Relaxed structures: GaAlPAs

The amount of Zn in GaAlPAs was varied, by putting it in place of one Al atom in cells of 32 and 16 atoms. In each cell the atoms and the lattice relaxed.

Zn substituting for Al in GaAlPAs (Pmm2), 12.5% Zn, relaxed in r2SCAN (VASP):
{"group": "Fmm2", "cell": {"a": 15.711, "b": 15.733, "c": 11.133}, "sites": [["Al", "4a", 0, 0, 0.2544], ["Al", "8b", 0.25, 0.25, 0.2544], ["Al", "8c", 0, 0.2496, 0.7557], ["Al", "8d", 0.2491, 0, 0.7531], ["As", "8d", 0.1236, 0, 0.6258], ["As", "8d", 0.1248, 0, 0.1242], ["As", "16e", 0.1249, 0.2494, 0.6253], ["Ga", "16e", 0.1238, 0.1256, 0.9948], ["Ga", "16e", 0.1254, 0.1237, 0.4962], ["P", "8c", 0, 0.1246, 0.3749], ["P", "8c", 0, 0.1253, 0.8744], ["P", "16e", 0.2495, 0.1249, 0.8743], ["Zn", "4a", 0, 0, 0.758]]}

Zn substituting for Al in GaAlPAs (Pmm2), 12.5% Zn, relaxed in PBEsol (VASP):
{"group": "Fmm2", "cell": {"a": 15.687, "b": 15.717, "c": 11.125}, "sites": [["Al", "4a", 0, 0, 0.2547], ["Al", "8b", 0.25, 0.25, 0.2547], ["Al", "8c", 0, 0.2495, 0.756], ["Al", "8d", 0.249, 0, 0.7531], ["As", "8d", 0.1228, 0, 0.6261], ["As", "8d", 0.1249, 0, 0.1237], ["As", "16e", 0.1249, 0.2495, 0.6248], ["Ga", "16e", 0.1237, 0.1256, 0.9945], ["Ga", "16e", 0.1254, 0.1236, 0.4961], ["P", "8c", 0, 0.1246, 0.8742], ["P", "8c", 0, 0.1247, 0.3754], ["P", "16e", 0.2495, 0.1248, 0.8748], ["Zn", "4a", 0, 0, 0.7584]]}

Zn substituting for Al in GaAlPAs (Pmm2), 12.5% Zn, relaxed in LDA (CP2K):
{"group": "Fmm2", "cell": {"a": 15.573, "b": 15.599, "c": 11.042}, "sites": [["Al", "4a", 0, 0, 0.2544], ["Al", "8b", 0.25, 0.25, 0.2544], ["Al", "8c", 0, 0.2494, 0.7557], ["Al", "8d", 0.2489, 0, 0.7528], ["As", "8d", 0.1228, 0, 0.6264], ["As", "8d", 0.1249, 0, 0.1242], ["As", "16e", 0.1249, 0.2494, 0.6252], ["Ga", "16e", 0.1238, 0.1256, 0.9947], ["Ga", "16e", 0.1254, 0.1236, 0.4962], ["P", "8c", 0, 0.1246, 0.8741], ["P", "8c", 0, 0.1247, 0.375], ["P", "16e", 0.2495, 0.1248, 0.8745], ["Zn", "4a", 0, 0, 0.7583]]}

Zn substituting for Al in GaAlPAs (Pmm2), 25% Zn, relaxed in r2SCAN (VASP):
16
Lattice="3.931 3.9176 5.57 3.931 -3.9176 5.57 3.931 -3.9176 -5.57" pbc="T T T"
As 5.896 -3.945 -1.4
Ga 3.946 -3.903 0.053
Ga 7.846 -3.903 0.053
Ga 3.946 -0.014 0.053
Ga 7.846 -0.014 0.053
P 7.863 -5.876 1.399
P 3.931 -1.959 1.4
P 7.862 -1.959 1.4
Al 5.896 -5.876 2.743
Zn 1.965 -1.959 2.687
Al 5.896 -1.959 2.717
As 5.896 -3.912 4.184
As 9.827 -3.89 4.17
As 5.896 -0.005 4.184
P 7.861 -1.959 6.969
Al 5.896 -1.959 8.324

Zn substituting for Al in GaAlPAs (Pmm2), 25% Zn, relaxed in PBEsol (VASP):
16
Lattice="3.9263 3.9102 5.563 3.9263 -3.9102 5.563 3.9263 -3.9102 -5.563" pbc="T T T"
As 5.889 -3.949 -1.403
Ga 3.947 -3.893 0.056
Ga 7.832 -3.893 0.056
Ga 3.947 -0.018 0.056
Ga 7.832 -0.018 0.056
P 7.853 -5.865 1.391
P 3.919 -1.955 1.401
P 7.86 -1.955 1.401
Al 5.889 -5.865 2.737
Zn 1.963 -1.955 2.676
Al 5.889 -1.955 2.712
As 5.889 -3.905 4.188
As 9.816 -3.872 4.16
As 5.889 -0.005 4.188
P 7.852 -1.955 6.954
Al 5.889 -1.955 8.312

Zn substituting for Al in GaAlPAs (Pmm2), 25% Zn, relaxed in LDA (CP2K):
16
Lattice="3.8965 3.8828 5.5216 3.8965 -3.8828 5.5216 3.8965 -3.8828 -5.5216" pbc="T T T"
As 5.845 -3.921 -1.397
Ga 3.916 -3.867 0.054
Ga 7.773 -3.867 0.054
Ga 3.916 -0.016 0.054
Ga 7.773 -0.016 0.054
P 7.794 -5.824 1.385
P 3.891 -1.941 1.392
P 7.799 -1.941 1.392
Al 5.845 -5.824 2.721
Zn 1.948 -1.941 2.656
Al 5.845 -1.941 2.696
As 9.741 -3.845 4.125
As 5.845 -3.877 4.152
As 5.845 -0.005 4.152
P 7.792 -1.941 6.907
Al 5.845 -1.941 8.255
